Relaxed structures: SnZnSSe

Sheets with different numbers of (0001) layers were taken from layered SnZnSSe, stacked as in the bulk. Indices refer to the conventional cell of the ordered crystal (P3m1). Each sheet stands free in vacuum, and its atoms and in-plane lattice relaxed.

SnZnSSe (P3m1), relaxed in rVV10 (our DFT code):
{"group": "P3m1", "cell": {"a": 3.929, "c": 16.013}, "sites": [["S", "1a", 0, 0, 0.1362], ["S", "1c", "2/3", "1/3", 0.6369], ["Se", "1a", 0, 0, 0.8274], ["Se", "1c", "2/3", "1/3", 0.328], ["Sn", "1b", "1/3", "2/3", 0.4247], ["Sn", "1c", "2/3", "1/3", 0.9243], ["Zn", "1b", "1/3", "2/3", 0.6113], ["Zn", "1c", "2/3", "1/3", 0.1113]]}

SnZnSSe (P3m1), relaxed in LDA (CP2K):
{"group": "P3m1", "cell": {"a": 3.805, "c": 15.338}, "sites": [["S", "1a", 0, 0, 0.1403], ["S", "1c", "2/3", "1/3", 0.6401], ["Se", "1a", 0, 0, 0.8271], ["Se", "1c", "2/3", "1/3", 0.3271], ["Sn", "1b", "1/3", "2/3", 0.4258], ["Sn", "1c", "2/3", "1/3", 0.926], ["Zn", "1b", "1/3", "2/3", 0.6065], ["Zn", "1c", "2/3", "1/3", 0.1071]]}

A sheet of SnZnSSe (P3m1), 1 layer, relaxed in r2SCAN+rVV10 (our DFT code):
4
Lattice="3.8599 0 0 -1.9299 3.3427 0 0 0 17.944" pbc="T T F"
S 0 0 6.564
Zn 1.93 1.114 6.867
Sn 1.93 1.114 9.885
Se 0 0 11.419

A sheet of SnZnSSe (P3m1), 1 layer, relaxed in rVV10 (our DFT code):
4
Lattice="3.9245 0 0 -1.9623 3.3988 0 0 0 17.944" pbc="T T F"
S 0 0 6.51
Zn 1.962 1.133 6.829
Sn 1.962 1.133 9.916
Se 0 0 11.481

A sheet of SnZnSSe (P3m1), 1 layer, relaxed in LDA (CP2K):
4
Lattice="3.8103 0 0 -1.9051 3.2998 0 0 0 17.944" pbc="T T F"
S 0 0 6.586
Zn 1.905 1.1 6.971
Sn 1.905 1.1 9.823
Se 0 0 11.355

A sheet of SnZnSSe (P3m1), 2 layers, relaxed in r2SCAN+rVV10 (our DFT code):
8
Lattice="3.8639 0 0 -1.9319 3.3462 0 0 0 25.9412" pbc="T T F"
S 0 0 6.563
Zn 1.932 1.115 6.865
Sn 1.932 1.115 9.88
Se 0 0 11.413
S 1.932 1.115 14.585
Zn 0 2.231 14.864
Sn 0 2.231 17.886
Se 1.932 1.115 19.417

A sheet of SnZnSSe (P3m1), 2 layers, relaxed in rVV10 (our DFT code):
8
Lattice="3.9297 0 0 -1.9649 3.4032 0 0 0 25.9412" pbc="T T F"
S 0 0 6.486
Zn 1.965 1.134 6.799
Sn 1.965 1.134 9.88
Se 0 0 11.443
S 1.965 1.134 14.557
Zn 0 2.269 14.869
Sn 0 2.269 17.939
Se 1.965 1.134 19.5

A sheet of SnZnSSe (P3m1), 2 layers, relaxed in LDA (CP2K):
8
Lattice="3.816 0 0 -1.908 3.3047 0 0 0 25.9412" pbc="T T F"
S 0 0 6.72
Zn 1.908 1.102 7.099
Sn 1.908 1.102 9.954
Se 0 0 11.485
S 1.908 1.102 14.457
Zn 0 2.203 14.849
Sn 0 2.203 17.69
Se 1.908 1.102 19.218

A sheet of SnZnSSe (P3m1), 3 layers, relaxed in r2SCAN+rVV10 (our DFT code):
12
Lattice="3.869 0 0 -1.9345 3.3506 0 0 0 33.9576" pbc="T T F"
S 0 0 6.588
Zn 1.934 1.117 6.886
Sn 1.934 1.117 9.899
Se 0 0 11.429
S 1.934 1.117 14.601
Zn 0 2.234 14.876
Sn 0 2.234 17.893
Se 1.934 1.117 19.42
S 0 0 22.58
Zn 1.934 1.117 22.823
Sn 1.934 1.117 25.869
Se 0 0 27.398

A sheet of SnZnSSe (P3m1), 3 layers, relaxed in rVV10 (our DFT code):
12
Lattice="3.9367 0 0 -1.9684 3.4093 0 0 0 33.9576" pbc="T T F"
S 0 0 6.491
Zn 1.968 1.136 6.799
Sn 1.968 1.136 9.88
Se 0 0 11.44
S 1.968 1.136 14.546
Zn 0 2.273 14.854
Sn 0 2.273 17.915
Se 1.968 1.136 19.469
S 0 0 22.582
Zn 1.968 1.136 22.845
Sn 1.968 1.136 25.941
Se 0 0 27.499

A sheet of SnZnSSe (P3m1), 3 layers, relaxed in LDA (CP2K):
12
Lattice="3.8213 0 0 -1.9106 3.3093 0 0 0 33.9576" pbc="T T F"
S 0 0 6.883
Zn 1.911 1.103 7.26
Sn 1.911 1.103 10.112
Se 0 0 11.639
S 1.911 1.103 14.608
Zn 0 2.206 15.016
Sn 0 2.206 17.843
Se 1.911 1.103 19.364
S 0 0 22.299
Zn 1.911 1.103 22.677
Sn 1.911 1.103 25.519
Se 0 0 27.042
